Relaxed structures: TaNb3N4

The amount of Bi in TaNb3N4 was varied, by putting it in place of one Nb atom (site 2 of 2) in cells of 40 and 16 atoms. In each cell the atoms and the lattice relaxed.

Bi substituting for Nb (site 2 of 2) in TaNb3N4 (Imm2), 6.67% Bi, relaxed in r2SCAN:
40
Lattice="-4.4755 -5.6389 2.5865 4.4755 -5.6389 -2.5865 5.9686 0 5.1751" pbc="T T T"
Bi 4.469 -5.639 -0.854
N -0.008 -7.04 0.026
N -0.008 -4.237 0.026
N 2.849 -7.16 0.101
N 2.849 -4.118 0.101
Nb 1.478 -8.502 0.871
Nb 4.471 -8.472 0.876
Nb 1.478 -2.776 0.871
Nb 4.471 -2.806 0.876
Ta 0 -5.639 1.718
Ta 2.966 -5.639 1.738
Ta 5.979 -5.639 1.729
Ta 8.955 -5.639 1.697
N 4.486 -9.868 2.598
N -1.502 -7.022 2.573
N 1.48 -7.029 2.575
N 4.483 -7.017 2.555
N 7.485 -7.024 2.572
N -1.502 -4.255 2.573
N 4.483 -4.26 2.555
N 7.485 -4.253 2.572
N 1.48 -4.249 2.575
N 4.486 -1.409 2.598
N 1.623 -9.766 2.696
N 1.623 -1.511 2.696
Nb 5.974 -8.416 3.42
Nb 5.974 -2.862 3.42
Nb 3.012 -8.417 3.462
Nb 3.012 -2.861 3.462
Nb -1.474 -5.639 4.325
Nb 1.489 -5.639 4.307
Nb 4.482 -5.639 4.335
Nb 7.439 -5.639 4.321
N 5.96 -9.779 4.995
N 5.96 -1.498 4.995
N 2.991 -7.04 5.187
N 2.991 -4.237 5.187
Nb 4.465 -8.46 6.034
Nb 4.465 -2.818 6.034
Ta 2.99 -5.639 6.87

Bi substituting for Nb (site 2 of 2) in TaNb3N4 (Imm2), 6.67% Bi, relaxed in PBEsol:
40
Lattice="-4.4634 -5.5639 2.5791 4.4634 -5.5639 -2.5791 5.9524 0 5.1602" pbc="T T T"
Bi 4.456 -5.564 -0.852
N -0.007 -6.951 0.025
N -0.007 -4.176 0.025
N 2.833 -7.063 0.102
N 2.833 -4.065 0.102
Nb 1.469 -8.396 0.871
Nb 4.458 -8.356 0.872
Nb 4.458 -2.772 0.872
Nb 1.469 -2.732 0.871
Ta 0.001 -5.564 1.714
Ta 2.958 -5.564 1.735
Ta 5.961 -5.564 1.727
Ta 8.929 -5.564 1.692
N 4.477 -9.733 2.587
N -1.495 -6.933 2.568
N 1.475 -6.942 2.569
N 4.469 -6.927 2.552
N 7.467 -6.936 2.563
N -1.495 -4.195 2.568
N 1.475 -4.186 2.569
N 4.469 -4.201 2.552
N 7.467 -4.192 2.563
N 4.477 -1.395 2.587
N 1.624 -9.639 2.69
N 1.624 -1.488 2.69
Nb 5.958 -8.299 3.405
Nb 5.958 -2.829 3.405
Nb 3.008 -8.301 3.454
Nb 3.008 -2.826 3.454
Nb -1.468 -5.564 4.31
Nb 1.487 -5.564 4.293
Nb 4.47 -5.564 4.323
Nb 7.415 -5.564 4.305
N 5.941 -9.651 4.976
N 5.941 -1.477 4.976
N 2.982 -6.95 5.172
N 2.982 -4.178 5.172
Nb 4.453 -8.35 6.017
Nb 4.453 -2.778 6.017
Ta 2.985 -5.564 6.853

Bi substituting for Nb (site 2 of 2) in TaNb3N4 (Imm2), 16.7% Bi, relaxed in r2SCAN:
16
Lattice="6.0351 0 -0.0041 3.0211 0 -5.2521 -1.5106 5.6775 2.626" pbc="T T T"
Bi 3.022 0 -3.496
Nb 6.033 0 -3.491
N 7.559 4.189 -2.8
N 4.514 4.299 -2.654
N 4.646 1.531 -2.535
N 7.428 1.508 -2.52
Nb 6.026 2.918 -1.758
Nb 3.032 2.848 -1.743
Ta 1.495 0 -0.898
Ta 4.539 0 -0.903
N 6.049 1.488 -0.174
N 3.003 1.379 -0.028
N 3.136 4.146 0.091
N 5.917 4.169 0.106
Nb 1.521 2.829 0.884
Nb 4.515 2.759 0.868

Bi substituting for Nb (site 2 of 2) in TaNb3N4 (Imm2), 16.7% Bi, relaxed in PBEsol:
16
Lattice="6.0162 0 -0.0025 3.0103 0 -5.2335 -1.5051 5.6114 2.6167" pbc="T T T"
Bi 3.013 0 -3.483
Nb 6.013 0 -3.48
N 7.539 4.134 -2.793
N 4.496 4.245 -2.644
N 4.636 1.519 -2.525
N 7.399 1.495 -2.505
Nb 6.007 2.9 -1.75
Nb 3.02 2.816 -1.737
Ta 1.492 0 -0.891
Ta 4.522 0 -0.896
N 6.034 1.477 -0.176
N 2.99 1.367 -0.027
N 3.131 4.092 0.091
N 5.894 4.117 0.112
Nb 4.502 2.712 0.866
Nb 1.515 2.796 0.879
